Relaxed structures: Ba3CaSe4

In Ba3CaSe4, every Se atom was replaced by S or Te. Each began in the structure of Ba3CaSe4, and the atoms and the lattice relaxed within its symmetry.

Ba3CaSe4 (P4/mmm), relaxed in PBEsol (VASP):
{"group": "P4/mmm", "cell": {"a": 4.548, "c": 12.77}, "sites": [["Ba", "1a", 0, 0, 0], ["Ba", "2h", 0.5, 0.5, 0.2564], ["Ca", "1b", 0, 0, 0.5], ["Se", "1c", 0.5, 0.5, 0], ["Se", "1d", 0.5, 0.5, 0.5], ["Se", "2g", 0, 0, 0.2632]]}

Ba3CaSe4 (P4/mmm), relaxed in LDA (GPAW):
{"group": "P4/mmm", "cell": {"a": 4.512, "c": 12.662}, "sites": [["Ba", "1a", 0, 0, 0], ["Ba", "2h", 0.5, 0.5, 0.2562], ["Ca", "1b", 0, 0, 0.5], ["Se", "1c", 0.5, 0.5, 0], ["Se", "1d", 0.5, 0.5, 0.5], ["Se", "2g", 0, 0, 0.2637]]}

Ba3CaS4 (P4/mmm), relaxed in PBEsol (VASP):
{"group": "P4/mmm", "cell": {"a": 4.392, "c": 12.327}, "sites": [["Ba", "1a", 0, 0, 0], ["Ba", "2h", 0.5, 0.5, 0.2574], ["Ca", "1b", 0, 0, 0.5], ["S", "1c", 0.5, 0.5, 0], ["S", "1d", 0.5, 0.5, 0.5], ["S", "2g", 0, 0, 0.2648]]}

Ba3CaTe4 (P4/mmm), relaxed in PBEsol (VASP):
{"group": "P4/mmm", "cell": {"a": 4.828, "c": 13.565}, "sites": [["Ba", "1a", 0, 0, 0], ["Ba", "2h", 0.5, 0.5, 0.255], ["Ca", "1b", 0, 0, 0.5], ["Te", "1c", 0.5, 0.5, 0], ["Te", "1d", 0.5, 0.5, 0.5], ["Te", "2g", 0, 0, 0.2615]]}

Ba3CaTe4 (P4/mmm), relaxed in LDA (GPAW):
{"group": "P4/mmm", "cell": {"a": 4.783, "c": 13.431}, "sites": [["Ba", "1a", 0, 0, 0], ["Ba", "2h", 0.5, 0.5, 0.2547], ["Ca", "1b", 0, 0, 0.5], ["Te", "1c", 0.5, 0.5, 0], ["Te", "1d", 0.5, 0.5, 0.5], ["Te", "2g", 0, 0, 0.262]]}

Ba3CaS4 (P4/mmm), held on the lattice of Ba3CaSe4, relaxed in HSE06 (VASP):
{"group": "P4/mmm", "cell": {"a": 4.602, "c": 12.921}, "sites": [["Ba", "1a", 0, 0, 0], ["Ba", "2h", 0.5, 0.5, 0.2615], ["Ca", "1b", 0, 0, 0.5], ["S", "1c", 0.5, 0.5, 0], ["S", "1d", 0.5, 0.5, 0.5], ["S", "2g", 0, 0, 0.268]]}

Ba3CaS4 (P4/mmm), held on the lattice of Ba3CaSe4, relaxed in PBEsol (VASP):
{"group": "P4/mmm", "cell": {"a": 4.548, "c": 12.77}, "sites": [["Ba", "1a", 0, 0, 0], ["Ba", "2h", 0.5, 0.5, 0.2605], ["Ca", "1b", 0, 0, 0.5], ["S", "1c", 0.5, 0.5, 0], ["S", "1d", 0.5, 0.5, 0.5], ["S", "2g", 0, 0, 0.2671]]}
